Orthorhombic HfTi7Si8 from first principles

The starting structure is that of TiSi (Pmm2), with 1/8 of the Ti replaced by Hf in one ordered arrangement.

Structure relaxed by PBEsol in the program VASP. Relaxed separately: the machine-learned potential PET-MAD-S 1.6.

Computing times, on virtual CPUs of a shared server
Method | k-points | One run
PBEsol (VASP) | 9×5×4 | 4.9 min on 2 CPUs
PET-MAD-S 1.6 | n/a | under 1 s on 1 CPU
One run is the wall time to compute the 16-atom cell from scratch, at fixed geometry with those k-points, plus any analysis of its bands, orbitals and charges, which differs between methods.

A machine-learned potential finds that this structure, once disturbed, distorts and gains at least 7 meV per atom. The density of states is a broadened average over interpolated bands, and can be 20% or more from the value at the Fermi level itself. The k-mesh alone can make changes of about 3% in the density of states, so its trend here is hardly resolved.

Method | Formation energy (eV/atom) | Volume per atom (Å³) | Density of states within 0.4 eV of E_F (states/eV per atom)
PBEsol | −0.601 | 14.48 | 0.59
PET-MAD-S 1.6 | −0.518 | 14.86 | n/a

It has no band gap in PBEsol, and the states at the Fermi level are mainly Ti d.

At 0 K, PET-MAD-S 1.6 finds it unstable against strain.

Orthorhombic, Pmmm (No. 47), with a = 3.642 Å, b = 7.614 Å, c = 8.355 Å
Si 2m (0, 0.241, 0), 4v (1/2, 0.247, 0.255), 2n (0, 0.249, 1/2)
Ti 2r (0, 1/2, 0.259), 1b (1/2, 0, 0), 2q (0, 0, 0.254), 1h (1/2, 1/2, 1/2), 1d (1/2, 0, 1/2)
Hf 1f (1/2, 1/2, 0)